Computed properties of Ag2HgSnSSe3 (Cm)

The starting structure is a calculated one from the Open Quantum Materials Database.

Method
GPAW relaxed the cell in PBEsol, with GPAW's PBE PAW data sets, plane waves to 550 eV, Gaussian smearing of 0.02 eV. That geometry also served for the hybrid HSE06 (VASP). A copy was also relaxed with the machine-learned potential PET-OMAD-S.

Computing times, on virtual CPUs of a shared Intel Xeon server
Method | k-points | One run
PBEsol (GPAW) | 5×5×5 | 4.7 min on 2 CPUs
r2SCAN (VASP) | 5×5×5 | not given
LMBJ (VASP) | 5×5×5 | not given
HSE06 (VASP) | 3×3×3 | not given
PET-OMAD-S | n/a | under 1 s on 1 CPU
One run is the wall time to compute the 8-atom cell from scratch, at fixed geometry with those k-points, plus any analysis of its bands, orbitals and charges, which differs between methods. Semilocal runs correct the energies, forces and stresses of HSE06 (VASP) for a coarse k-mesh, and a single run's time leaves them out.

Spin-orbit coupling is left out of the properties listed below, though the crystal holds Hg. The formation energy's elemental references include the S8 molecule. The HSE06 k-mesh is coarse, which can put its gap about 0.1 eV off.

Structure
The crystal is monoclinic (Cm). Its primitive cell in JSON:
{"lattice_angstrom": [[4.1705, -4.2279, -0.0051], [4.1705, 4.2279, -0.0051], [-4.1347, 0.0, 6.008]], "species": ["S", "Se", "Se", "Se", "Ag", "Ag", "Sn", "Hg"], "fractional": [[0.1164, 0.1164, 0.2447], [0.6245, 0.6245, 0.2209], [0.8769, 0.3622, 0.7426], [0.3622, 0.8769, 0.7426], [0.7622, 0.2309, 0.001], [0.2309, 0.7622, 0.001], [0.9993, 0.9993, 0.4856], [0.4964, 0.4964, 0.4835]]}

Stability
At 0 K, PET-OMAD-S finds no imaginary vibration in a supercell of 64 atoms.

Properties
Property | Method and value
Band gap (eV) | PBEsol gives 0.00, HSE06 gives 0.45
Formation energy (eV/atom) | PBEsol gives −0.220, PET-OMAD-S gives −0.211
Volume per atom (Å³) | PBEsol gives 26.46, PET-OMAD-S gives 26.41
Bulk modulus (GPa) | PET-OMAD-S gives 52

It has no band gap in PBEsol. Local-orbital optB88-vdW in the program SIESTA disagrees on the volume per atom, giving 28.59 Å³.